Relaxed structures: Na3SbS3

Hydrostatic pressure was applied to Na3SbS3. The atoms and the lattice relaxed at each pressure.

Na3SbS3 (R3c), relaxed in PBEsol (VASP):
{"group": "R3c", "cell": {"a": 11.549, "c": 8.116}, "sites": [["Na", "18b", 0.1176, 0.3856, 0.9459], ["S", "18b", 0.0493, 0.2091, 0.644], ["Sb", "6a", 0, 0, 0.0046]]}

Na3SbS3 (R3c), relaxed in revPBE+D3(BJ) (CP2K):
{"group": "R3c", "cell": {"a": 11.522, "c": 7.894}, "sites": [["Na", "18b", 0.1172, 0.3875, 0.9492], ["S", "18b", 0.0468, 0.2098, 0.6438], ["Sb", "6a", 0, 0, 0.4953]]}

Na3SbS3 (R3c), at 2 GPa, relaxed in PBEsol (VASP):
{"group": "R3c", "cell": {"a": 11.43, "c": 7.747}, "sites": [["Na", "18b", 0.1157, 0.3854, 0.9486], ["S", "18b", 0.0458, 0.2084, 0.6448], ["Sb", "6a", 0, 0, 0.4938]]}

Na3SbS3 (R3c), at 4 GPa, relaxed in PBEsol (VASP):
{"group": "R3c", "cell": {"a": 11.316, "c": 7.525}, "sites": [["Na", "18b", 0.1144, 0.3848, 0.9499], ["S", "18b", 0.0442, 0.2083, 0.646], ["Sb", "6a", 0, 0, 0.4862]]}

Na3SbS3 (R3c), at 6 GPa, relaxed in PBEsol (VASP):
{"group": "R3c", "cell": {"a": 11.216, "c": 7.36}, "sites": [["Na", "18b", 0.1134, 0.384, 0.9507], ["S", "18b", 0.0431, 0.2083, 0.6474], ["Sb", "6a", 0, 0, 0.4796]]}
